Rb2AsPSe6 (Imm2)

This crystal was modelled from RbPS3 (Immm) by replacing S by Se, then replacing 50% of the P by As in an ordered pattern.

The geometry is from HSE06 (our DFT code, 420 eV cutoff) under symmetry constraints. Values from r2SCAN (our DFT code), the machine-learned potential PET-OMat-S and MS2 (GPAW) follow a separate relaxation.

Computing times, on virtual CPUs of a shared AMD EPYC server
Method | k-points | One run
HSE06 (our DFT code) | 4×4×4 | 84 s on 4 CPUs
HSE06 (VASP) | 2×2×2 | not given
r2SCAN (our DFT code) | 4×4×4 | 79 s on 1 CPU
MS2 (GPAW) | 4×4×4 | not given
r2SCANh+SOC (our DFT code) | 3×3×3 | 2.9 min on 8 CPUs
PET-OMat-S | n/a | 2 s on 1 CPU
One run is the wall time to compute the 10-atom cell from scratch, at fixed geometry with those k-points, plus any analysis of its bands, orbitals and charges, which differs between methods. Semilocal runs correct the energies, forces and stresses of HSE06 (VASP) for a coarse k-mesh, and a single run's time leaves them out.

A machine-learned potential finds that this structure, once disturbed, distorts and gains at least 13 meV per atom. The formation energy's elemental references include orthorhombic P.

The crystal is orthorhombic, Imm2 (No. 44), with a = 7.488 Å, b = 9.155 Å, c = 9.971 Å. Its sites are As 2a (0, 0, 0.338); P 2a (0, 0, 0.662); Se 4d (0, 0.187, 0.508), 4c (0.257, 0, 0.223), 4c (0.244, 0, 0.772); Rb 4d (0, 0.254, 0.997). P has 4 Se at 2.13 to 2.30 Å.

At 0 K, PBEsol in our DFT code finds it unstable, with imaginary vibration at the zone centre (down to 41i cm⁻¹).

Method | Band gap (eV) | Formation energy (eV/atom) | Volume per atom (Å³) | Harmonic-mean electron mass (m_e)
HSE06 | 1.43 | −0.546 | 34.18 | n/a
r2SCAN | 0.64 | −0.585 | 32.41 | 0.379
PET-OMat-S | n/a | −0.473 | 34.66 | n/a
MS2 | 0.73 | n/a | 32.62 | n/a

In HSE06 the gap is indirect; the conduction edge is mainly Se p and As s. HLE16 in the program VASP disagrees on the harmonic-mean electron mass, giving 0.735 m_e. PBEsol+D3(BJ) in the program GPAW disagrees on the volume per atom, giving 26.91 Å³.